Relaxed structures: YScAl4N6

In YScAl4N6, one N atom in 18 (next to 3 Al and 1 Sc) was replaced by C or S. All runs used one cell of 36 atoms, in which the atoms and the lattice relaxed.

C substituting for N (next to 3 Al and 1 Sc) in YScAl4N6 (Cm), 1 in 18, spin-polarized, relaxed in r2SCAN (VASP):
36
Lattice="-5.7409 -0.0076 5.1196 2.814 -4.9582 5.0636 2.8527 5.0096 5.0922" pbc="T T T"
N -1.678 0.023 3.035
N 0.775 -1.888 3.247
N 0.758 1.941 3.293
Al 0.895 -1.716 5.126
Sc -1.834 0.03 5.199
Al 0.912 1.755 5.151
N -3.99 -0.048 5.43
N 1.765 0.019 5.412
N 1.952 -3.155 5.762
N -0.898 -1.779 5.788
N -0.868 1.831 5.822
N 1.982 3.171 5.815
Al 1.857 -3.236 7.653
Al -0.979 -1.693 7.692
Al -0.995 1.721 7.718
Al 1.879 3.323 7.705
Y -3.919 0.031 7.848
Y 1.79 0.077 7.807
N -1.66 0.008 8.174
N 4.036 0.074 8.175
N -2.102 -3.06 8.313
N 0.785 -1.864 8.285
N 0.741 1.996 8.36
N -2.126 3.034 8.4
Al 0.951 -1.687 10.147
Al -2.028 -3.284 10.182
Al 0.883 1.802 10.226
Sc -1.809 0.009 10.342
Sc 3.876 0.05 10.316
Al -1.981 3.23 10.264
N 1.746 0.062 10.469
C -0.86 -1.872 10.917
N -0.899 1.822 10.913
Al -1.007 1.755 12.807
Al -1.066 -1.65 12.88
Y 1.721 -0.008 12.869

C substituting for N (next to 3 Al and 1 Sc) in YScAl4N6 (Cm), 1 in 18, spin-polarized, relaxed in PBE (VASP):
36
Lattice="-5.7801 -0.0055 5.1487 2.8357 -4.9854 5.093 2.8721 5.037 5.1233" pbc="T T T"
N -1.7 0.023 3.069
N 0.787 -1.887 3.262
N 0.77 1.942 3.308
Al 0.903 -1.723 5.158
Sc -1.85 0.03 5.226
Al 0.922 1.762 5.183
N -4.005 -0.046 5.473
N 1.788 0.019 5.456
N 1.961 -3.182 5.793
N -0.907 -1.779 5.819
N 1.992 3.199 5.845
N -0.875 1.83 5.851
Al 1.872 -3.257 7.7
Al -0.986 -1.697 7.741
Y 1.807 0.075 7.848
Al -1.001 1.73 7.764
Al 1.893 3.344 7.752
Y -3.939 0.034 7.886
N -1.684 0.01 8.234
N 4.051 0.076 8.231
N 0.795 -1.865 8.331
N -2.113 -3.085 8.358
N 0.753 1.995 8.405
N -2.134 3.068 8.442
Al -2.038 -3.301 10.245
Al 0.955 -1.695 10.212
Al 0.891 1.809 10.288
Al -1.993 3.254 10.325
Sc -1.827 0.01 10.399
Sc 3.9 0.05 10.367
N 1.77 0.063 10.544
C -0.868 -1.876 10.977
N -0.908 1.827 10.972
Al -1.071 -1.652 12.95
Y 1.744 -0.001 12.939
Al -1.015 1.765 12.882

S substituting for N (next to 3 Al and 1 Sc) in YScAl4N6 (Cm), 1 in 18, spin-polarized, relaxed in r2SCAN (VASP):
36
Lattice="-5.7642 -0.0232 5.1351 2.8419 -4.9878 5.1126 2.9075 5.0545 5.1408" pbc="T T T"
N -1.629 0 2.997
N 0.792 -1.958 3.256
N 0.755 1.993 3.344
Al 0.89 -1.732 5.136
Al 0.909 1.739 5.199
N -4.071 -0.047 5.421
Sc -1.817 0.005 5.359
N 1.707 0.016 5.434
N 1.959 -3.137 5.837
N -0.887 -1.855 5.8
N -0.845 1.884 5.839
N 2.041 3.132 5.851
Al 1.884 -3.246 7.729
Al -0.954 -1.712 7.696
Al -0.921 1.713 7.703
Y -4.04 0.008 7.841
Y 1.968 0.066 7.839
Al 1.947 3.308 7.77
N -1.704 0.011 7.998
N 0.82 -1.837 8.347
N -2.059 -3.093 8.35
N 4.215 0.091 8.432
N 0.811 1.939 8.403
N -2.044 2.953 8.537
Sc -1.969 0.345 10.101
Al -2.159 -3.433 10.167
Al 1.164 -1.653 10.166
Al 0.948 1.771 10.3
Al -1.917 3.27 10.388
N 1.813 0.055 10.597
Sc 3.948 0.063 10.567
S -0.936 -1.718 10.996
N -0.83 1.856 11.015
Al -0.923 1.728 12.902
Y 1.83 -0.043 13.071
Al -0.974 -1.663 13.286

S substituting for N (next to 3 Al and 1 Sc) in YScAl4N6 (Cm), 1 in 18, spin-polarized, relaxed in PBE (VASP):
36
Lattice="-5.8021 -0.0218 5.1618 2.8652 -5.0224 5.1428 2.9257 5.0832 5.1681" pbc="T T T"
N -1.647 0.001 3.039
N 0.806 -1.956 3.27
N 0.77 1.989 3.357
Al 0.898 -1.74 5.167
Al 0.92 1.742 5.229
Sc -1.83 0.004 5.362
N -4.081 -0.046 5.458
N 1.735 0.013 5.479
N -0.897 -1.854 5.833
N 1.965 -3.172 5.865
N -0.853 1.877 5.868
N 2.048 3.166 5.873
Al -0.959 -1.719 7.747
Al 1.905 -3.277 7.773
Al -0.928 1.723 7.751
Al 1.962 3.333 7.81
Y -4.049 0.01 7.879
Y 1.971 0.063 7.882
N -1.717 0.012 8.08
N -2.072 -3.122 8.39
N 0.834 -1.851 8.39
N 0.825 1.945 8.444
N 4.218 0.089 8.47
N -2.051 2.999 8.566
Al -2.174 -3.47 10.222
Al 1.181 -1.672 10.226
Sc -1.976 0.323 10.181
Al 0.955 1.78 10.357
Al -1.929 3.294 10.436
Sc 3.967 0.057 10.609
N 1.829 0.052 10.667
S -0.937 -1.746 11.053
N -0.842 1.86 11.064
Al -0.934 1.736 12.966
Y 1.852 -0.039 13.137
Al -0.979 -1.672 13.358
